Relaxed structures: Ti5Ge3

In Ti5Ge3, one Ti atom in 20 (8-fold site) was replaced by Mg, Hf or Ta. All runs used one cell of 32 atoms, in which the atoms and the lattice relaxed.

Ti5Ge3 (P63/mcm), relaxed in PBEsol (VASP):
{"group": "P6_3/mcm", "cell": {"a": 7.498, "c": 5.15}, "sites": [["Ge", "6g", 0, 0.3899, 0.75], ["Ti", "4d", "1/3", "2/3", 0], ["Ti", "6g", 0, 0.2502, 0.25]]}

Mg substituting for Ti (8-fold site) in Ti5Ge3 (P63/mcm), 1 in 20, relaxed in PBEsol (VASP):
{"group": "P312", "cell": {"a": 7.5, "c": 10.353}, "sites": [["Ge", "6l", 0.3897, 0.0001, 0.6238], ["Ge", "6l", 0.3906, 0.0025, 0.1277], ["Mg", "1c", "1/3", "2/3", 0], ["Ti", "1d", "1/3", "2/3", 0.5], ["Ti", "1e", "2/3", "1/3", 0], ["Ti", "1f", "2/3", "1/3", 0.5], ["Ti", "2h", "1/3", "2/3", 0.2548], ["Ti", "2i", "2/3", "1/3", 0.2516], ["Ti", "6l", 0, 0.2494, 0.3754], ["Ti", "6l", 0.2481, 0.0008, 0.8735]]}

Hf substituting for Ti (8-fold site) in Ti5Ge3 (P63/mcm), 1 in 20, relaxed in PBEsol (VASP):
{"group": "P312", "cell": {"a": 7.521, "c": 10.367}, "sites": [["Ge", "6l", 0.3899, 0.0006, 0.6242], ["Ge", "6l", 0.3901, 0.0045, 0.1291], ["Hf", "1c", "1/3", "2/3", 0], ["Ti", "1d", "1/3", "2/3", 0.5], ["Ti", "1e", "2/3", "1/3", 0], ["Ti", "1f", "2/3", "1/3", 0.5], ["Ti", "2h", "1/3", "2/3", 0.2544], ["Ti", "2i", "2/3", "1/3", 0.2516], ["Ti", "6l", 0, 0.2504, 0.376], ["Ti", "6l", 0.0013, 0.2519, 0.875]]}

Ta substituting for Ti (8-fold site) in Ti5Ge3 (P63/mcm), 1 in 20, relaxed in PBEsol (VASP):
{"group": "P312", "cell": {"a": 7.508, "c": 10.326}, "sites": [["Ge", "6l", 0.3898, 0.0002, 0.625], ["Ge", "6l", 0.3899, 0.0028, 0.1271], ["Ta", "1c", "1/3", "2/3", 0], ["Ti", "1d", "1/3", "2/3", 0.5], ["Ti", "1e", "2/3", "1/3", 0], ["Ti", "1f", "2/3", "1/3", 0.5], ["Ti", "2h", "1/3", "2/3", 0.2514], ["Ti", "2i", "2/3", "1/3", 0.2506], ["Ti", "6l", 0.0001, 0.2504, 0.3756], ["Ti", "6l", 0.0013, 0.2529, 0.8765]]}

Ta substituting for Ti (8-fold site) in Ti5Ge3 (P63/mcm), 1 in 20, relaxed in r2SCAN+rVV10 (VASP):
{"group": "P312", "cell": {"a": 7.553, "c": 10.401}, "sites": [["Ge", "6l", 0.3894, 0.0002, 0.6251], ["Ge", "6l", 0.3895, 0.0027, 0.1271], ["Ta", "1c", "1/3", "2/3", 0], ["Ti", "1d", "1/3", "2/3", 0.5], ["Ti", "1e", "2/3", "1/3", 0], ["Ti", "1f", "2/3", "1/3", 0.5], ["Ti", "2h", "1/3", "2/3", 0.2513], ["Ti", "2i", "2/3", "1/3", 0.2504], ["Ti", "6l", 0.0001, 0.2504, 0.3757], ["Ti", "6l", 0.0012, 0.2528, 0.8769]]}
